Relaxed structures: Hf3Zr2C4N

Biaxial strain was applied to Hf3Zr2C4N in the (100) plane. Positive strain is tensile. Indices refer to the conventional cell of the ordered crystal (Cm). The atoms and the rest of the lattice relaxed, so that the only stress is the imposed one.

Hf3Zr2C4N (Cm), -1% biaxial strain in the (100) plane, relaxed in PBEsol (VASP):
{"group": "Cm", "cell": {"a": 10.836, "b": 3.229, "c": 7.907, "beta": 119.17}, "sites": [["C", "2a", 0.0991, 0.5, 0.8959], ["C", "2a", 0.2001, 0, 0.3019], ["C", "2a", 0.4002, 0, 0.095], ["C", "2a", 0.4995, 0.5, 0.505], ["Hf", "2a", 0.0001, 0, 0.9993], ["Hf", "2a", 0.1996, 0, 0.8008], ["Hf", "2a", 0.4001, 0, 0.5999], ["N", "2a", 0.3014, 0.5, 0.7027], ["Zr", "2a", 0.0998, 0.5, 0.4001], ["Zr", "2a", 0.3001, 0.5, 0.1994]]}

Hf3Zr2C4N (Cm), -2% biaxial strain in the (100) plane, relaxed in PBEsol (VASP):
{"group": "Cm", "cell": {"a": 10.862, "b": 3.196, "c": 7.827, "beta": 118.88}, "sites": [["C", "2a", 0.0007, 0, 0.4952], ["C", "2a", 0.0998, 0.5, 0.905], ["C", "2a", 0.2999, 0.5, 0.698], ["C", "2a", 0.4007, 0, 0.1039], ["Hf", "2a", 0.1001, 0.5, 0.3999], ["Hf", "2a", 0.3003, 0.5, 0.1994], ["Hf", "2a", 0.4996, 0.5, 0.0005], ["N", "2a", 0.1986, 0, 0.2974], ["Zr", "2a", 0.1998, 0, 0.8005], ["Zr", "2a", 0.4005, 0, 0.6001]]}

Hf3Zr2C4N (Cm), -3% biaxial strain in the (100) plane, relaxed in PBEsol (VASP):
{"group": "Cm", "cell": {"a": 10.892, "b": 3.163, "c": 7.748, "beta": 118.59}, "sites": [["C", "2a", 0.0995, 0.5, 0.8962], ["C", "2a", 0.2001, 0, 0.3021], ["C", "2a", 0.4003, 0, 0.0949], ["C", "2a", 0.4991, 0.5, 0.5046], ["Hf", "2a", 0.0007, 0, 0.9996], ["Hf", "2a", 0.1998, 0, 0.8004], ["Hf", "2a", 0.3996, 0, 0.6003], ["N", "2a", 0.3014, 0.5, 0.7025], ["Zr", "2a", 0.0993, 0.5, 0.3998], ["Zr", "2a", 0.3002, 0.5, 0.1995]]}

Hf3Zr2C4N (Cm), -3% biaxial strain in the (100) plane, other dimensions held, relaxed in PBEsol (VASP):
{"group": "Cm", "cell": {"a": 10.735, "b": 3.163, "c": 7.748, "beta": 118.73}, "sites": [["C", "2a", 0.0994, 0.5, 0.8962], ["C", "2a", 0.2001, 0, 0.3019], ["C", "2a", 0.4003, 0, 0.0951], ["C", "2a", 0.4993, 0.5, 0.5047], ["Hf", "2a", 0.0005, 0, 0.9995], ["Hf", "2a", 0.1999, 0, 0.8004], ["Hf", "2a", 0.3996, 0, 0.6003], ["N", "2a", 0.3013, 0.5, 0.7025], ["Zr", "2a", 0.0995, 0.5, 0.4001], ["Zr", "2a", 0.3002, 0.5, 0.1994]]}
